Computed properties of ScZrV2As2 (I4mm)

This crystal was derived from ScZrV2Sb2 (I4mm) by replacing Sb by As.

Method
Structure relaxed by r2SCAN in a DFT program. Relaxed separately: the hybrid HSE12s, PBEsol and the machine-learned potential PET-OMAD-S.

Computing times, on virtual CPUs of a shared AMD EPYC server
Method | k-points | One run
r2SCAN | 9×9×9 | 1.8 min on 1 CPU
PBEsol | 9×9×9 | 43 s on 1 CPU
r2SCAN+SOC | 9×9×9 | 2.2 min on 1 CPU
HSE12s | 7×7×7 | 65 s on 4 CPUs
PET-OMAD-S | n/a | under 1 s on 1 CPU
PBEsol+DMFT (w2dynamics) | 10×10×10 | not given
One run is the wall time to compute the 6-atom cell from scratch, at fixed geometry with those k-points, plus any analysis of its bands, orbitals and charges, which differs between methods. DMFT's k-points and times are for primitive cells, which can have fewer atoms, and one run covers its bands and all the iterations of its loop.

HSE12s tends to make a metal's bands too wide and its moments too large, so a GGA is often nearer to measurement. HSE12s is a refit of the screened hybrid HSE06, with more exact exchange of half the range. The density of states is a broadened average over interpolated bands, and can be 20% or more from the value at the Fermi level itself.

Structure
The crystal is tetragonal, I4mm (No. 107), with a = 3.736 Å, c = 14.215 Å. Its sites are Sc 2a (0, 0, 0.0044); V 4b (0, 1/2, 0.3298); Zr 2a (0, 0, 0.6571); As 2a (0, 0, 0.4573), 2a (0, 0, 0.2012).

Stability
At 0 K, r2SCAN finds no imaginary vibration at the zone centre, though PET-OMAD-S finds it unstable, with imaginary vibration in a supercell of 24 atoms (down to 123i cm⁻¹).

Properties
Property | r2SCAN | HSE12s | PBEsol | PET-OMAD-S
Formation energy (eV/atom) | −1.011 | n/a | −0.947 | −0.926
Volume per atom (Å³) | 16.54 | 16.25 | 16.10 | 16.09
Bulk modulus (GPa) | n/a | n/a | 152 | 141
Density of states at E_F (states/eV per atom) | 0.42 | 0.33 | 0.42 | n/a
Shear modulus (GPa) | n/a | n/a | 85 | 63
Debye temperature from elasticity (K) | n/a | n/a | 467 | 405
Highest phonon at Γ (cm⁻¹) | 304 | n/a | 310 | 285

It has no band gap in r2SCAN. It has none in HSE12s either. Dynamical mean-field theory (PBEsol+DMFT in w2dynamics; U = 4.9 eV and J = 0.64 eV on V d; a static U of 2 eV on As p) describes the paramagnet at 600 K. Such results depend on U and J, and some true Mott insulators stay metals. The paramagnet is a Fermi liquid. It has a mass enhancement of 1.2 and no large unscreened d moment.